Computed properties of Ti4PbSiC2 (P-6m2)

Ti4PbSiC2 was derived from Ti4InSiC2 (P-6m2) by replacing In by Pb.

The geometry is from r2SCAN (our DFT code, 500 eV cutoff) under symmetry constraints. Values from the hybrid HSE06 (our DFT code), PBEsol (our DFT code) and the machine-learned potential PET-OMAD-S follow a separate relaxation.

Computing times, on virtual CPUs of a shared AMD EPYC server
Method | k-points | One run
r2SCAN (our DFT code) | 14×14×3 | 47 s on 1 CPU
r2SCAN (GPAW) | 14×14×3 | not given
PBEsol (our DFT code) | 14×14×3 | 24 s on 1 CPU
MS1 (VASP) | 14×14×3 | not given
r2SCAN+SOC (our DFT code) | 14×14×3 | 94 s on 1 CPU
HSE12s (our DFT code) | 11×11×3 | 50 s on 4 CPUs
HSE06 (our DFT code) | 11×11×3 | 58 s on 4 CPUs
PET-OMAD-S | n/a | under 1 s on 1 CPU
One run is the wall time to compute the 8-atom cell from scratch, at fixed geometry with those k-points, plus any analysis of its bands, orbitals and charges, which differs between methods.

The formation energy's elemental references include diamond-cubic C. HSE06 tends to make a metal's bands too wide and its moments too large, so a GGA is often nearer to measurement. The density of states is a broadened average over interpolated bands, and can be 20% or more from the value at the Fermi level itself.

The crystal is hexagonal, P-6m2 (No. 187), with a = 3.139 Å, c = 13.311 Å. Its sites are C 2h (1/3, 2/3, 0.2633); Si 1b (0, 0, 1/2); Ti 2i (2/3, 1/3, 0.3511), 2g (0, 0, 0.1812); Pb 1e (2/3, 1/3, 0).

Property | r2SCAN | HSE06 | PBEsol | PET-OMAD-S
Formation energy (eV/atom) | −0.790 | −0.792 | −0.765 | −0.763
Volume per atom (Å³) | 14.20 | 13.96 | 13.88 | 13.92
Bulk modulus (GPa) | 151 | 159 | 154 | 142
Density of states at E_F (states/eV per atom) | 0.40 | 0.31 | 0.41 | n/a
Shear modulus (GPa) | 103 | n/a | 105 | 89
Debye temperature from elasticity (K) | 538 | n/a | 541 | 499
Highest phonon at Γ (cm⁻¹) | n/a | 632 | 630 | 629

It has no band gap in r2SCAN, and the states at the Fermi level are mainly Ti d. It has none in HSE12s or HSE06 either.

At 0 K, PBEsol finds no imaginary vibration at the zone centre.